Crystal record: Mg5Sc3 (I4/mmm)

The starting structure is a calculated one from the Alexandria database (agm005534778).

Method
r2SCAN: meta-GGA DFT (our DFT code), gave the structure
HSE06: hybrid DFT (our DFT code), relaxed for itself
PBEsol: plane-wave DFT (our DFT code), relaxed for itself
MACE-MPA-0: machine-learned potential, relaxed for itself

Computing times, on virtual CPUs of a shared AMD EPYC server
Method | k-points | One run
r2SCAN (our DFT code) | 8×8×8 | 45 s on 1 CPU
r2SCAN (VASP) | 8×8×8 | not given
PBEsol (our DFT code) | 8×8×8 | 28 s on 1 CPU
LAK (VASP) | 8×8×8 | not given
HSE06 (our DFT code) | 7×7×7 | 35 s on 8 CPUs
MACE-MPA-0 | n/a | under 1 s on 1 CPU
One run is the wall time to compute the 8-atom cell from scratch, at fixed geometry with those k-points, plus any analysis of its bands, orbitals and charges, which differs between methods.

HSE06 tends to make a metal's bands too wide and its moments too large, so a GGA is often nearer to measurement. The density of states is a broadened average over interpolated bands, and can be 20% or more from the value at the Fermi level itself.

Structure
The crystal is tetragonal (I4/mmm). Its primitive cell in fractional coordinates:
a, b, c = 5.062, 5.062, 8.007 Å; α, β, γ = 108.43°, 71.57°, 90°
Mg 0.5 0.5 0
Mg 0.6234 0.8766 0.7532
Mg 0.3766 0.1234 0.2468
Mg 0.1234 0.3766 0.7532
Mg 0.8766 0.6234 0.2468
Sc 0 0 0
Sc 0.2532 0.7468 0.4936
Sc 0.7468 0.2532 0.5064

Properties
Method | Formation energy (eV/atom) | Volume per atom (Å³) | Bulk modulus (GPa) | Density of states at E_F (states/eV per atom)
r2SCAN | −0.044 | 22.94 | n/a | 0.83
HSE06 | −0.034 | 23.02 | n/a | 0.67
PBEsol | −0.026 | 22.40 | n/a | 0.92
MACE-MPA-0 | −0.027 | 22.90 | 48 | n/a

It has no band gap in r2SCAN, and the states at the Fermi level are mainly Sc d. It has none in HSE06 either.

Stability
At 0 K, MACE-MPA-0 finds no imaginary vibration in a supercell of 64 atoms.